Relaxed structures: HfSb

In HfSb, one Hf atom in 16 was replaced by Ti, Zr or Nb. All runs used one cell of 32 atoms, in which the atoms and the lattice relaxed.

Ti substituting for Hf in HfSb (P213), 1 in 16, relaxed in r2SCAN:
{"group": "R3", "cell": {"a": 15.837, "c": 9.699}, "sites": [["Hf", "9b", 0.0476, 0.2019, 0.7023], ["Hf", "9b", 0.0479, 0.7025, 0.7022], ["Hf", "9b", 0.1306, 0.0127, 0.3689], ["Hf", "9b", 0.1539, 0.452, 0.702], ["Hf", "9b", 0.1666, 0.8332, 0.2273], ["Sb", "3a", 0, 0, 0.5966], ["Sb", "9b", 0.0213, 0.8869, 0.1333], ["Sb", "9b", 0.0214, 0.3859, 0.1355], ["Sb", "9b", 0.0315, 0.8122, 0.4686], ["Sb", "9b", 0.1668, 0.8331, 0.9265], ["Sb", "9b", 0.1897, 0.7178, 0.4705], ["Ti", "3a", 0, 0, 0.8922]]}

Ti substituting for Hf in HfSb (P213), 1 in 16, relaxed in PBEsol:
{"group": "R3", "cell": {"a": 15.701, "c": 9.61}, "sites": [["Hf", "9b", 0.0477, 0.2018, 0.7023], ["Hf", "9b", 0.0479, 0.7023, 0.7021], ["Hf", "9b", 0.1307, 0.0129, 0.3689], ["Hf", "9b", 0.1537, 0.4519, 0.7019], ["Hf", "9b", 0.1665, 0.8332, 0.2275], ["Sb", "3a", 0, 0, 0.5975], ["Sb", "9b", 0.0208, 0.8868, 0.1328], ["Sb", "9b", 0.0211, 0.3858, 0.1354], ["Sb", "9b", 0.0317, 0.8126, 0.4684], ["Sb", "9b", 0.1668, 0.8331, 0.9271], ["Sb", "9b", 0.1893, 0.7175, 0.4704], ["Ti", "3a", 0, 0, 0.8924]]}

Zr substituting for Hf in HfSb (P213), 1 in 16, relaxed in r2SCAN:
{"group": "R3", "cell": {"a": 15.881, "c": 9.725}, "sites": [["Hf", "9b", 0.0001, 0.5, 0.8939], ["Hf", "9b", 0.0479, 0.702, 0.7021], ["Hf", "9b", 0.048, 0.2022, 0.7018], ["Hf", "9b", 0.1315, 0.0126, 0.3687], ["Hf", "9b", 0.1539, 0.4517, 0.7024], ["Sb", "3a", 0, 0, 0.5924], ["Sb", "9b", 0.0002, 0.5001, 0.5932], ["Sb", "9b", 0.0213, 0.3857, 0.1356], ["Sb", "9b", 0.0214, 0.8856, 0.1359], ["Sb", "9b", 0.0309, 0.812, 0.4691], ["Sb", "9b", 0.1878, 0.7194, 0.4687], ["Zr", "3a", 0, 0, 0.8935]]}

Zr substituting for Hf in HfSb (P213), 1 in 16, relaxed in PBEsol:
{"group": "R3", "cell": {"a": 15.741, "c": 9.638}, "sites": [["Hf", "9b", 0.0001, 0.5, 0.8941], ["Hf", "9b", 0.048, 0.702, 0.702], ["Hf", "9b", 0.0481, 0.2021, 0.7018], ["Hf", "9b", 0.1315, 0.0127, 0.3686], ["Hf", "9b", 0.1538, 0.4516, 0.7023], ["Sb", "3a", 0, 0, 0.5932], ["Sb", "9b", 0.0002, 0.5001, 0.5938], ["Sb", "9b", 0.0209, 0.3855, 0.1354], ["Sb", "9b", 0.021, 0.8855, 0.1355], ["Sb", "9b", 0.0311, 0.8124, 0.4689], ["Sb", "9b", 0.1875, 0.7192, 0.4686], ["Zr", "3a", 0, 0, 0.8935]]}

Nb substituting for Hf in HfSb (P213), 1 in 16, relaxed in r2SCAN:
{"group": "R3", "cell": {"a": 15.855, "c": 9.676}, "sites": [["Hf", "9b", 0.0001, 0.4999, 0.8933], ["Hf", "9b", 0.0473, 0.2008, 0.7033], ["Hf", "9b", 0.0482, 0.7025, 0.7022], ["Hf", "9b", 0.1308, 0.0128, 0.3694], ["Hf", "9b", 0.1539, 0.4521, 0.7018], ["Nb", "3a", 0, 0, 0.8916], ["Sb", "3a", 0, 0, 0.5963], ["Sb", "9b", 0.0209, 0.887, 0.1329], ["Sb", "9b", 0.0212, 0.3858, 0.1358], ["Sb", "9b", 0.0315, 0.8123, 0.4683], ["Sb", "9b", 0.1669, 0.334, 0.9266], ["Sb", "9b", 0.1886, 0.7184, 0.4706]]}

Nb substituting for Hf in HfSb (P213), 1 in 16, relaxed in PBEsol:
{"group": "R3", "cell": {"a": 15.717, "c": 9.591}, "sites": [["Hf", "9b", 0.0001, 0.4999, 0.8936], ["Hf", "9b", 0.0474, 0.2009, 0.7032], ["Hf", "9b", 0.0482, 0.7024, 0.7021], ["Hf", "9b", 0.131, 0.0129, 0.3693], ["Hf", "9b", 0.1537, 0.4521, 0.7017], ["Nb", "3a", 0, 0, 0.8918], ["Sb", "3a", 0, 0, 0.5967], ["Sb", "9b", 0.0204, 0.8869, 0.1327], ["Sb", "9b", 0.0208, 0.3856, 0.1356], ["Sb", "9b", 0.0316, 0.8127, 0.4682], ["Sb", "9b", 0.1669, 0.3341, 0.9271], ["Sb", "9b", 0.1883, 0.7181, 0.4704]]}
